Relaxed structures: ZrAl3

The amount of Y in ZrAl3 was varied, by putting it in place of one Zr atom in cells of 32 and 16 atoms. In each cell the atoms and the lattice relaxed.

Y substituting for Zr in ZrAl3 (I4/mmm), 12.5% Y, relaxed in r2SCAN (VASP):
32
Lattice="-8.0358 0.001 -0.0016 -0.001 8.0358 0.0016 2.007 2.007 -8.6487" pbc="T T T"
Zr -6.029 2.008 -6.601
Zr -2.013 2.007 -6.596
Zr -6.03 6.024 -6.596
Y -2.013 6.024 -6.581
Al -4.047 3.989 -6.486
Al 0.025 3.988 -6.487
Al -4.048 8.061 -6.487
Al 0.025 8.062 -6.479
Al -4.029 2.007 -4.316
Al 0.011 2.007 -4.313
Al -6.03 4.008 -4.316
Al -2.011 3.982 -4.302
Al -4.055 6.026 -4.302
Al 0.037 6.025 -4.3
Al -6.03 8.048 -4.313
Al -2.011 8.074 -4.3
Al -6.027 2.01 -2.165
Al -2.009 2.01 -2.179
Al -6.027 6.028 -2.179
Al -2.01 6.027 -2.206
Zr 0.001 4.018 -2.053
Zr -4.018 8.038 -2.053
Zr -4.017 4.019 -2.036
Zr 0.001 8.038 -2.04
Al -4.016 1.991 -0.025
Al -0.002 2.009 0
Al -6.046 4.02 -0.025
Al -1.991 4.021 -0.024
Al -4.016 6.046 -0.024
Al -0.004 6.027 0
Al -6.027 8.034 0
Al -2.01 8.033 0

Y substituting for Zr in ZrAl3 (I4/mmm), 12.5% Y, relaxed in PBEsol (VASP):
32
Lattice="-8.011 0.0007 -0.0017 -0.0007 8.011 0.0017 2.0008 2.0008 -8.6296" pbc="T T T"
Zr -6.011 2.001 -6.587
Zr -2.007 2 -6.582
Zr -6.011 6.005 -6.582
Y -2.007 6.005 -6.568
Al -4.033 3.979 -6.473
Al 0.022 3.979 -6.474
Al -4.033 8.034 -6.474
Al 0.023 8.034 -6.468
Al -4.016 2 -4.307
Al 0.01 2.001 -4.305
Al -6.011 3.996 -4.307
Al -2.005 3.972 -4.295
Al -4.039 6.007 -4.295
Al 0.034 6.007 -4.293
Al -6.011 8.022 -4.305
Al -2.005 8.045 -4.293
Al -6.008 2.003 -2.158
Al -2.003 2.003 -2.169
Al -6.008 6.009 -2.169
Al -2.003 6.009 -2.191
Zr -4.005 4.007 -2.033
Zr 0.001 4.006 -2.049
Zr -4.006 8.013 -2.049
Zr 0.001 8.013 -2.036
Al -4.004 1.986 -0.023
Al -0.002 2.003 -0.001
Al -6.026 4.008 -0.023
Al -1.986 4.008 -0.022
Al -4.003 6.026 -0.022
Al -0.004 6.008 0
Al -6.009 8.01 -0.001
Al -2.004 8.008 0

Y substituting for Zr in ZrAl3 (I4/mmm), 25% Y, relaxed in r2SCAN (VASP):
16
Lattice="-4.0419 4.0419 0 -4.0422 -4.0422 0 2.0211 2.0211 8.6756" pbc="T T T"
Zr -4.042 0 2.06
Y 0 0 2.071
Al -2.021 -2.021 2.173
Al -2.021 2.021 2.166
Al -4.042 -1.996 4.372
Al -6.038 0 4.372
Al -2.046 -0.001 4.372
Al -4.042 1.996 4.372
Al -4.042 0 6.479
Al 0 0 6.474
Zr -2.021 -2.021 6.639
Zr -2.021 2.021 6.611
Al -2.02 0.018 8.649
Al -4.024 2.022 8.649
Al -0.018 2.02 8.649
Al -2.022 4.024 8.649

Y substituting for Zr in ZrAl3 (I4/mmm), 25% Y, relaxed in PBEsol (VASP):
16
Lattice="-4.028 4.028 0 -4.0281 -4.0281 0 2.0141 2.0141 8.6562" pbc="T T T"
Zr -4.028 0 2.053
Y 0 0 2.065
Al -2.014 -2.014 2.166
Al -2.014 2.014 2.159
Al -4.028 -1.992 4.36
Al -6.02 0 4.36
Al -2.037 0 4.36
Al -4.028 1.992 4.36
Al -4.028 0 6.471
Al 0 0 6.468
Zr -2.014 -2.014 6.623
Zr -2.014 2.014 6.595
Al -2.013 0.017 8.631
Al -4.011 2.015 8.631
Al -0.017 2.013 8.631
Al -2.015 4.011 8.631
